Relaxed structures: CsAsH2

Films of CsAsH2 with (010) faces were cut to different thicknesses. Each has the bulk's composition, and bare surfaces. Indices refer to the conventional cell of the ordered crystal (Cm). The in-plane lattice was held at the bulk's, and all atoms relaxed.

CsAsH2 (Cm), relaxed in HSE06:
{"group": "Cm", "cell": {"a": 8.442, "b": 5.931, "c": 4.504, "beta": 90.44}, "sites": [["As", "2a", 0.4235, 0, 0.5], ["Cs", "2a", 0.059, 0, 0.0067], ["H", "2a", 0.1041, 0.5, 0.482], ["H", "2a", 0.4306, 0, 0.8403]]}

CsAsH2 (Cm), relaxed in r2SCAN:
{"group": "Cm", "cell": {"a": 8.155, "b": 6.0, "c": 4.446, "beta": 91.3}, "sites": [["As", "2a", 0.4203, 0, 0.4918], ["Cs", "2a", 0.0523, 0, 0.9895], ["H", "2a", 0.1061, 0.5, 0.5397], ["H", "2a", 0.4385, 0, 0.15]]}

The (010) surface of CsAsH2 (Cm), 5.9 Å film, relaxed in HSE06:
8
Lattice="4.5018 0.0487 0 -0.0482 8.4658 0 0 0 15.9678" pbc="T T F"
H 2.443 0.428 5.628
Cs 4.408 5.046 6.533
H 0.641 8.03 6.614
As 2.16 7.912 6.763
As 2.184 3.679 9.204
Cs 4.432 0.813 9.435
H 0.665 3.797 9.353
H 2.419 4.661 10.34

The (010) surface of CsAsH2 (Cm), 5.9 Å film, relaxed in PBEsol:
8
Lattice="4.2933 0.0001 0 -0.1308 7.9081 0 0 0 15.9678" pbc="T T F"
H 2.328 0.407 5.399
Cs 4.18 4.506 6.547
H 0.471 7.534 6.519
As 2.013 7.459 6.654
As 2.078 3.505 9.314
Cs 4.245 0.552 9.421
H 0.537 3.58 9.449
H 2.263 4.361 10.568

The (010) surface of CsAsH2 (Cm), 5.9 Å film, relaxed in r2SCAN:
8
Lattice="4.4415 -0.0148 0 -0.1627 8.0766 0 0 0 15.9678" pbc="T T F"
H 2.446 0.403 5.414
H 0.505 7.707 6.43
Cs 4.264 4.598 6.548
As 2.018 7.591 6.615
Cs 4.345 0.559 9.42
As 2.099 3.553 9.353
H 0.587 3.668 9.538
H 2.364 4.441 10.554

The (010) surface of CsAsH2 (Cm), 8.9 Å film, relaxed in HSE06:
12
Lattice="4.5018 0.0487 0 -0.0482 8.4658 0 0 0 18.9356" pbc="T T F"
H 2.434 0.155 5.512
Cs 4.429 4.922 6.521
H 0.669 7.909 6.672
As 2.193 7.793 6.773
Cs 4.447 0.888 9.468
H 0.669 3.94 9.468
As 2.202 3.935 9.468
H 2.238 5.461 9.468
As 2.193 7.793 12.163
H 0.669 7.909 12.264
Cs 4.429 4.922 12.415
H 2.434 0.155 13.423

The (010) surface of CsAsH2 (Cm), 8.9 Å film, relaxed in PBEsol:
12
Lattice="4.2933 0.0001 0 -0.1308 7.9081 0 0 0 18.9356" pbc="T T F"
H 2.335 0.185 5.457
Cs 4.159 4.341 6.462
H 0.505 7.359 6.648
As 2.048 7.258 6.733
Cs 0.017 0.738 9.468
As 2.051 3.725 9.468
H 0.502 3.804 9.468
H 2.149 5.259 9.468
As 2.048 7.258 12.203
H 0.505 7.359 12.288
Cs 4.159 4.341 12.474
H 2.335 0.185 13.478

The (010) surface of CsAsH2 (Cm), 8.9 Å film, relaxed in r2SCAN:
12
Lattice="4.4415 -0.0148 0 -0.1627 8.0766 0 0 0 18.9356" pbc="T T F"
H 2.468 0.171 5.411
Cs 4.232 4.455 6.438
H 0.539 7.572 6.512
As 2.053 7.423 6.661
Cs 4.418 0.689 9.468
As 2.065 3.74 9.468
H 0.542 3.892 9.468
H 2.249 5.253 9.468
As 2.053 7.423 12.275
H 0.539 7.572 12.424
Cs 4.232 4.455 12.497
H 2.468 0.171 13.525

The (010) surface of CsAsH2 (Cm), 11.9 Å film, relaxed in HSE06:
16
Lattice="4.5018 0.0487 0 -0.0482 8.4658 0 0 0 21.9034" pbc="T T F"
H 2.406 8.368 5.335
Cs 4.443 4.799 6.65
H 0.677 7.797 6.553
As 2.199 7.697 6.683
H 2.245 5.399 9.191
Cs 4.446 0.882 9.278
As 2.211 3.941 9.649
H 0.678 3.948 9.654
H 0.654 8.181 12.249
As 2.187 8.174 12.254
Cs 4.422 5.115 12.626
H 2.269 1.166 12.713
As 2.223 3.464 15.221
Cs 4.467 0.566 15.253
H 0.701 3.564 15.351
H 2.43 4.135 16.568

The (010) surface of CsAsH2 (Cm), 11.9 Å film, relaxed in PBEsol:
16
Lattice="4.2933 0.0001 0 -0.1308 7.9081 0 0 0 21.9034" pbc="T T F"
H 2.224 7.756 5.217
H 0.504 7.255 6.501
Cs 4.178 4.21 6.581
As 2.045 7.189 6.627
H 2.13 5.144 8.94
Cs -0.009 0.714 9.284
H 0.534 3.785 9.589
As 2.085 3.76 9.624
H 0.469 7.739 12.314
As 2.019 7.714 12.28
Cs -0.075 4.668 12.619
H 2.195 1.19 12.964
Cs 4.243 0.256 15.323
As 2.111 3.235 15.276
H 0.569 3.301 15.403
H 2.289 3.802 16.687

The (010) surface of CsAsH2 (Cm), 11.9 Å film, relaxed in r2SCAN:
16
Lattice="4.4415 -0.0148 0 -0.1627 8.0766 0 0 0 21.9034" pbc="T T F"
H 2.313 8.004 5.209
H 0.535 7.471 6.37
Cs 4.248 4.344 6.52
As 2.047 7.35 6.551
H 2.251 5.194 9.225
Cs 4.394 0.67 9.279
As 2.101 3.72 9.591
H 0.576 3.843 9.576
As 2.02 7.759 12.312
H 0.495 7.881 12.327
Cs 4.313 4.709 12.625
H 2.332 1.155 12.679
Cs 4.33 0.305 15.383
As 2.128 3.312 15.352
H 0.617 3.433 15.534
H 2.394 3.966 16.695

The (010) surface of CsAsH2 (Cm), 14.8 Å film, relaxed in HSE06:
20
Lattice="4.5018 0.0487 0 -0.0482 8.4658 0 0 0 24.8712" pbc="T T F"
H 2.376 8.333 5.425
Cs 4.453 4.685 6.591
As 2.211 7.58 6.736
H 0.685 7.673 6.651
H 2.252 5.293 9.075
Cs 4.448 0.764 9.364
H 0.693 3.848 9.584
As 2.226 3.848 9.574
H 2.33 1.284 12.436
Cs 4.432 5.216 12.436
As 2.171 8.228 12.436
H 0.64 8.302 12.436
H 0.693 3.848 15.287
As 2.226 3.848 15.297
Cs 4.448 0.764 15.507
H 2.252 5.293 15.796
As 2.211 7.58 18.136
H 0.685 7.673 18.221
Cs 4.453 4.685 18.28
H 2.376 8.333 19.446

The (010) surface of CsAsH2 (Cm), 14.8 Å film, relaxed in PBEsol:
20
Lattice="4.2933 0.0001 0 -0.1308 7.9081 0 0 0 24.8712" pbc="T T F"
H 2.209 7.621 5.249
H 0.51 7.087 6.547
Cs 4.186 4.051 6.565
As 2.054 7.033 6.656
H 2.119 4.975 8.813
Cs 4.281 0.576 9.326
As 2.092 3.644 9.6
H 0.541 3.656 9.578
H 0.599 0.06 12.436
H 2.269 1.49 12.436
Cs -0.075 4.922 12.436
As 2.016 7.866 12.436
As 2.092 3.644 15.271
H 0.541 3.656 15.293
Cs 4.281 0.576 15.546
H 2.119 4.975 16.059
As 2.054 7.033 18.216
Cs 4.186 4.051 18.306
H 0.51 7.087 18.324
H 2.209 7.621 19.622

The (010) surface of CsAsH2 (Cm), 14.8 Å film, relaxed in r2SCAN:
20
Lattice="4.4415 -0.0148 0 -0.1627 8.0766 0 0 0 24.8712" pbc="T T F"
H 2.46 0.031 5.352
Cs 4.243 4.308 6.411
H 0.536 7.42 6.455
As 2.051 7.284 6.604
Cs 4.402 0.569 9.378
As 2.09 3.6 9.44
H 0.567 3.751 9.449
H 2.271 5.114 9.391
H 2.406 1.074 12.436
Cs 4.286 4.652 12.436
As 2.038 7.64 12.436
H 0.518 7.814 12.436
As 2.09 3.6 15.431
H 0.567 3.751 15.422
Cs 4.402 0.569 15.494
H 2.271 5.114 15.48
As 2.051 7.284 18.267
H 0.536 7.42 18.416
Cs 4.243 4.308 18.46
H 2.46 0.031 19.519
